Relaxed structures: YTaAl

Films of YTaAl with (100) faces were cut to different thicknesses. Each has the bulk's composition, and bare surfaces. Indices refer to the conventional cell of the ordered crystal (P4/nmm). The in-plane lattice was held at the bulk's, and all atoms relaxed.

YTaAl (P4/nmm), relaxed in r2SCAN:
{"group": "P4/nmm", "origin": 2, "cell": {"a": 4.098, "c": 8.093}, "sites": [["Al", "2c", 0.25, 0.25, 0.2381], ["Ta", "2a", 0.25, 0.75, 0], ["Y", "2c", 0.25, 0.25, 0.6614]]}

The (100) surface of YTaAl (P4/nmm), 4.1 Å film, relaxed in r2SCAN:
6
Lattice="4.0962 0 0 0 8.0941 0 0 0 15.0263" pbc="T T F"
Y 2.048 2.714 6.548
Al 2.048 6.124 6.511
Ta 0 0.056 6.659
Ta 2.048 8.038 8.367
Al 0 1.97 8.516
Y 0 5.38 8.479

The (100) surface of YTaAl (P4/nmm), 4.1 Å film, relaxed in PBEsol:
6
Lattice="4.0518 0 0 0 8.0214 0 0 0 15.0263" pbc="T T F"
Al 2.026 6.07 6.473
Y 2.026 2.687 6.575
Ta 0 0.071 6.66
Ta 2.026 7.95 8.366
Y 0 5.334 8.451
Al 0 1.952 8.554

The (100) surface of YTaAl (P4/nmm), 6.1 Å film, relaxed in r2SCAN:
9
Lattice="4.0962 0 0 0 8.0941 0 0 0 17.0526" pbc="T T F"
Y 2.048 2.648 6.435
Al 2.048 6.192 6.467
Ta 0 8.038 6.842
Ta 2.048 0.118 8.526
Al 0 2.137 8.526
Y 0 5.282 8.526
Ta 0 8.038 10.21
Y 2.048 2.648 10.618
Al 2.048 6.192 10.586

The (100) surface of YTaAl (P4/nmm), 6.1 Å film, relaxed in PBEsol:
9
Lattice="4.0518 0 0 0 8.0214 0 0 0 17.0526" pbc="T T F"
Y 2.026 2.579 6.406
Al 2.026 6.132 6.43
Ta 0 7.993 6.824
Ta 2.026 0.112 8.526
Al 0 2.139 8.526
Y 0 5.264 8.526
Ta 0 7.993 10.228
Y 2.026 2.579 10.647
Al 2.026 6.132 10.622

The (100) surface of YTaAl (P4/nmm), 8.1 Å film, relaxed in r2SCAN:
12
Lattice="4.0962 0 0 0 8.0941 0 0 0 19.0789" pbc="T T F"
Y 2.048 2.516 6.395
Al 2.048 6.201 6.402
Ta 0 8.039 6.743
Y 0 5.253 8.416
Al 0 2.012 8.517
Ta 2.048 8.06 8.558
Ta 0 0.034 10.521
Al 2.048 6.082 10.562
Y 2.048 2.842 10.662
Ta 2.048 0.055 12.336
Al 0 1.894 12.677
Y 0 5.578 12.684

The (100) surface of YTaAl (P4/nmm), 8.1 Å film, relaxed in PBEsol:
12
Lattice="4.0518 0 0 0 8.0214 0 0 0 19.0789" pbc="T T F"
Y 2.026 2.498 6.415
Al 2.026 6.151 6.393
Ta 0 7.999 6.772
Y 0 5.204 8.396
Al 0 2.028 8.544
Ta 2.026 7.99 8.57
Ta 0 0.031 10.509
Al 2.026 5.993 10.534
Y 2.026 2.817 10.683
Ta 2.026 0.022 12.307
Al 0 1.871 12.686
Y 0 5.523 12.664

The (100) surface of YTaAl (P4/nmm), 10.1 Å film, relaxed in r2SCAN:
15
Lattice="4.0962 0 0 0 8.0941 0 0 0 21.1053" pbc="T T F"
Y 2.048 2.495 6.377
Al 2.048 6.269 6.356
Ta 0 8.049 6.728
Y 0 5.35 8.396
Al 0 2.017 8.499
Ta 2.048 0.017 8.584
Ta 0 0.099 10.553
Y 2.048 2.855 10.553
Al 2.048 6.135 10.553
Ta 2.048 0.017 12.521
Al 0 2.017 12.606
Y 0 5.35 12.709
Ta 0 8.049 14.377
Y 2.048 2.495 14.729
Al 2.048 6.269 14.75

The (100) surface of YTaAl (P4/nmm), 10.1 Å film, relaxed in PBEsol:
15
Lattice="4.0518 0 0 0 8.0214 0 0 0 21.1053" pbc="T T F"
Y 2.026 2.489 6.441
Al 2.026 6.18 6.39
Ta 0 7.989 6.803
Y 0 5.275 8.414
Ta 2.026 0.032 8.616
Al 0 2.026 8.558
Ta 0 0.058 10.553
Y 2.026 2.875 10.553
Al 2.026 6.048 10.553
Ta 2.026 0.032 12.489
Al 0 2.026 12.547
Y 0 5.275 12.692
Ta 0 7.989 14.302
Y 2.026 2.489 14.664
Al 2.026 6.18 14.715
